Magnetic moments of YGeVO5 (P-1)

The starting structure is that of PrMnGeO5 (P-1), with Mn replaced by V, and Pr replaced by Y.

Method
VASP relaxed the atoms and the lattice in PBE+U, with PBE PAW potentials (O, V_pv, Ge_d, Y_sv), a 520 eV cutoff, Gaussian smearing of 0.05 eV, U = 3.25 eV on V d and 5×5×4 k-points along the computed cell's own vectors. r2SCAN was run once at that geometry, with no U, from the same starting spins. The spins are collinear and spin–orbit coupling is left out, so no moment has an orbital part. An atom's moment is the part within a sphere round it, so the atoms' moments needn't add up to the cell's. In a test, such moments on V to Ni lay typically 0.2 to 0.4 μB from measured ordered moments. In a test, a search of spin orders like the one below ended with antiparallel spins for three in four known antiferromagnets, and with parallel ones for seven in eight ferromagnets.

Computing times, on virtual CPUs of a shared Intel Xeon server
Method | k-points | Work | Runs | Total CPU time
PBE+U (VASP) | 5×5×4 | 1 cell of 16 atoms, relaxed | 3 | 4.9 h
r2SCAN (VASP) | 5×5×4 | 1 cell of 16 atoms, fixed geometry | 1 | 7.1 h
A total includes any relaxation, mostly from another method's geometry, and further runs for band edges, spin states, other properties or references, whose cells and meshes can differ.

The PBE+U formation energy is against the pure elements, each relaxed by the same method but with no U on V. It includes the fitted corrections of Wang et al. (2021) that the Materials Project uses: −0.687 eV for each O and −1.700 eV for each V. In a test on known compounds, such values lay typically 0.05 eV per atom from measured enthalpies, and over 0.18 in one case of ten. It doesn't show whether the crystal is stable against other compounds.

Structure
The crystal is triclinic, P-1 (No. 2), with a = 5.454 Å, b = 5.804 Å, c = 7.122 Å, α = 106.2°, β = 99.4°, γ = 108.4°. These and the sites are of the conventional cell, and the computed one has 16 atoms.

Element | Site | Position | Spin moment in PBE+U (μB) | Spin moment in r2SCAN (μB)
O | 2i | 0.1049, 0.4361, 0.7470 | −0.02 | −0.03
O | 2i | 0.3030, 0.8573, 0.1076 | −0.01 | −0.01
O | 2i | 0.0429, 0.1463, 0.3593 | 0.00 | 0.00
O | 2i | 0.5879, 0.2656, 0.4634 | 0.00 | 0.00
O | 2i | 0.3118, 0.3632, 0.0907 | 0.00 | 0.01
V | 1c | 0, 1/2, 0 | 1.90 | 1.88
V | 1g | 0, 1/2, 1/2 | 1.90 | 1.86
Ge | 2i | 0.3113, 0.1668, 0.2417 | 0.01 | 0.01
Y | 2i | 0.3492, 0.2059, 0.7159 | 0.01 | 0.02

Results
Property | Method and value
Net spin moment of the 16-atom cell | PBE+U gives 4.00 μB, r2SCAN gives 4.00 μB
Formation energy | PBE+U gives −2.885 eV/atom
Volume | PBE+U gives 12.34 Å³ per atom

In PBE+U the state given has parallel spins, and a gap at the computed k-points. Its spins started with sizes of 3 μB on V. The crystal was first relaxed from a start with parallel spins, and one other pattern of signs was then tried at that geometry. The first state is the one given. The other had antiparallel spins that cancel, and lay 15 meV per atom of V above it. An order that wasn't tried may lie lower. The relaxation kept the symmetry of the atoms and their starting spins. Any distortions of under 0.02 Å were then averaged out.